Computed properties of C18H10Cl2P2 (P21/c)

This crystal was derived from C18H10Cl2N2 (P21/c) by replacing N by P.

How was it computed?
The geometry is from HSE06+D3 (VASP, 520 eV cutoff) under symmetry constraints. Values from r2SCAN+D3(BJ) (our DFT code) follow a separate relaxation.

Computing times, on virtual CPUs of a shared Intel Xeon server
Method | k-points | One run
HSE06+D3 (VASP) | 1×3×2 | not given
r2SCAN+D3(BJ) (our DFT code) | 2×4×3 | 2.6 min on 4 CPUs
r2SCAN+D3(BJ) (our DFT code, second run) | 2×4×3 | 83 s on 2 CPUs
DD-r2SCANH (our DFT code) | 1×2×2 | 3 min on 2 CPUs
One run is the wall time to compute the 64-atom cell from scratch, at fixed geometry with those k-points, plus any analysis of its bands, orbitals and charges, which differs between methods. One run of DD-r2SCANH (our DFT code) leaves out the run for its permittivity. Semilocal runs correct the energies, forces and stresses of HSE06+D3 (VASP) for a coarse k-mesh, and a single run's time leaves them out.

An atom moved by 2.1 Å as the cell relaxed, so its bonds may not be those that it was built with. The cell's proportions changed by 52% as it relaxed. The formation energy's elemental references include diamond-cubic C and orthorhombic P. HSE06+D3 (VASP): In tests on layered crystals, this functional mostly had a layer's own lattice within 1%, but put the layers 2 to 3% too far apart. The HSE06+D3 k-mesh is coarse, which can put its gap about 0.05 eV off.

What does the calculation predict?
Band gap (eV): HSE06+D3 gives 3.46, r2SCAN+D3(BJ) gives 2.76
Formation energy (eV/atom): r2SCAN+D3(BJ) gives −0.016
Volume per atom (Å³): HSE06+D3 gives 12.39, r2SCAN+D3(BJ) gives 11.94
Harmonic-mean electron mass (m_e): HSE06+D3 gives 2.881, r2SCAN+D3(BJ) gives 2.878

In HSE06+D3 the gap is direct. The hybrid DD-r2SCANH in our DFT code disagrees on the band gap, giving 4.48 eV. The machine-learned potential SevenNet-l3i5+D3(BJ) has no result, as it relaxes the crystal to another structure.

Where are the atoms?
The crystal is monoclinic, P21/c (No. 14), with a = 14.619 Å, b = 7.426 Å, c = 7.326 Å, β = 94.5°. Its sites are H 4e (0.3524, 0.616, 0.114), 4e (0.2747, 0.191, 0.462), 4e (0.0427, 0.542, 0.379), 4e (0.8555, 0.307, 0.114), 4e (0.4336, 0.309, 0.003); C 4e (0.2476, 0.326, 0.448), 4e (0.1538, 0.354, 0.424), 4e (0.8838, 0.025, 0.098), 4e (0.8263, 0.173, 0.095), 4e (0.7321, 0.150, 0.067), 4e (0.3053, 0.476, 0.453), 4e (0.4053, 0.475, 0.477), 4e (0.5564, 0.149, 0.024), 4e (0.4624, 0.175, 0.002); P 4e (0.6437, 0.321, 0.068); Cl 4e (0.0813, 0.170, 0.419).